Computed properties of Ru2Co2Cu (I4mm)

The starting structure is that of Co (Fm-3m), with 2/5 of the Co replaced by Ru and 1/5 of the Co replaced by Cu in one ordered arrangement.

Method
The geometry is from PBEsol (our DFT code, 420 eV cutoff) under symmetry constraints. Single-point runs followed with MGGAC (VASP). Values from the machine-learned potential PET-OMat-S follow a separate relaxation.

Computing times, on virtual CPUs of a shared AMD EPYC server
Method | k-points | One run
PBEsol (our DFT code) | 14×14×14 | 97 s on 2 CPUs
MGGAC (VASP) | 14×14×14 | not given
r2SCAN (our DFT code) | 14×14×14 | 3 min on 1 CPU
PET-OMat-S | n/a | under 1 s on 1 CPU
PBEsol+DMFT (w2dynamics) | 16×16×16 | not given
One run is the wall time to compute the 5-atom cell from scratch, at fixed geometry with those k-points, plus any analysis of its bands, orbitals and charges, which differs between methods. DMFT's k-points and times are for primitive cells, which can have fewer atoms, and one run covers its bands and all the iterations of its loop.

MGGAC is a meta-GGA whose exchange comes from a model hole and depends on the kinetic energy density alone. The density of states is a broadened average over interpolated bands, and can be 20% or more from the value at the Fermi level itself. Bulk Ru2Co2Cu was computed with parallel spins. At its relaxed geometry under PBEsol, one antiparallel start ends within 15 meV per magnetic atom, so the true order is left open.

Structure
The crystal is tetragonal (I4mm). Its primitive cell in extended XYZ format, in Å:
5
Lattice="0 -2.5626 0 -2.5626 0 0 1.2813 -1.2813 -8.9224" pbc="T T T"
Co -1.281 -1.281 -8.913
Co 0 -2.563 -3.528
Cu -1.281 -1.281 -5.276
Ru -1.281 -1.281 -1.859
Ru 0 -2.563 -7.191

Properties
Property | PBEsol | PET-OMat-S | MGGAC
Formation energy (eV/atom) | 0.203 | 0.209 | n/a
Spin moment per atom (μB) | 0.15 | n/a | 0.79
Volume per atom (Å³) | 11.72 | 12.19 | n/a
Bulk modulus (GPa) | 252 | 198 | n/a
Density of states at E_F (states/eV per atom) | 1.28 | n/a | 0.92
Shear modulus (GPa) | 133 | 105 | n/a

It has no band gap in PBEsol, and the states at the Fermi level are mainly Co d and Ru d. The hybrid HSE06 in our DFT code has no result, as it relaxes the crystal to another structure. Dynamical mean-field theory (PBEsol+DMFT in w2dynamics; U = 7.3 eV and J = 0.88 eV on Co d; U = 4.7 eV and J = 0.62 eV on Ru d) describes the paramagnet at 600 K. Such results depend on U and J. The paramagnet is a Fermi liquid. It has a mass enhancement of 1.5 and no large unscreened d moment.

Stability
At 0 K, PBEsol finds no imaginary vibration at the zone centre. In PBEsol it is unstable against its elements.